Computed properties of Ca6As2PI3 (C2/m)

Ca6As2PI3 was built from Ca2PI (R-3m) by replacing 66.7% of the P by As in an ordered pattern.

How was it computed?
We optimised the atoms and lattice with plane-wave PBEsol in VASP, keeping the symmetry. For comparison we relaxed it with the machine-learned potential PET-OMAD-S.

Computing times, on virtual CPUs of a shared Intel Xeon server
Method | k-points | One run
PBEsol (VASP) | 4×4×4 | 2.9 min on 2 CPUs
PET-OMAD-S | n/a | under 1 s on 1 CPU
One run is the wall time to compute the 12-atom cell from scratch, at fixed geometry with those k-points, plus any analysis of its bands, orbitals and charges, which differs between methods.

Spin-orbit coupling is left out of the properties listed below, though the crystal holds I. The formation energy's elemental references include the I2 molecule and orthorhombic P. The thermal expansion is from quasi-harmonic theory to first order, for the perfect crystal. Against 85 measured crystals, PBEsol's mean coefficient was typically 8% off in insulators and 12% in metals, mostly too low, and one time in ten a quarter off or more. The phonons were computed in supercells, with k-meshes of their own. The learned potential's expansion is only a rough guide: typically 10% off PBEsol's, and at times a third or more.

Where are the atoms?
The crystal is monoclinic, C2/m (No. 12), with a = 7.457 Å, b = 12.916 Å, c = 7.754 Å, β = 108.7°. Its sites are P 2d (0, 1/2, 1/2); As 4h (0, 0.1667, 1/2); Ca 8j (0.271, 0.1640, 0.306), 4i (0.237, 0, 0.694); I 2a (0, 0, 0), 4g (0, 0.3330, 0).

What does the calculation predict?
Property | PBEsol | PET-OMAD-S
Band gap (eV) | 1.40 | n/a
Formation energy (eV/atom) | −1.502 | n/a
Volume per atom (Å³) | 29.47 | 29.37
Mean linear thermal expansion coefficient at 300 K (10⁻⁶/K) | 19.4 | 23.4

In PBEsol the gap is indirect; the valence edge is mainly As p and Ca d; the conduction edge is mainly Ca d.

What is known of its stability?
At 0 K, PBEsol finds no imaginary vibration at the zone centre.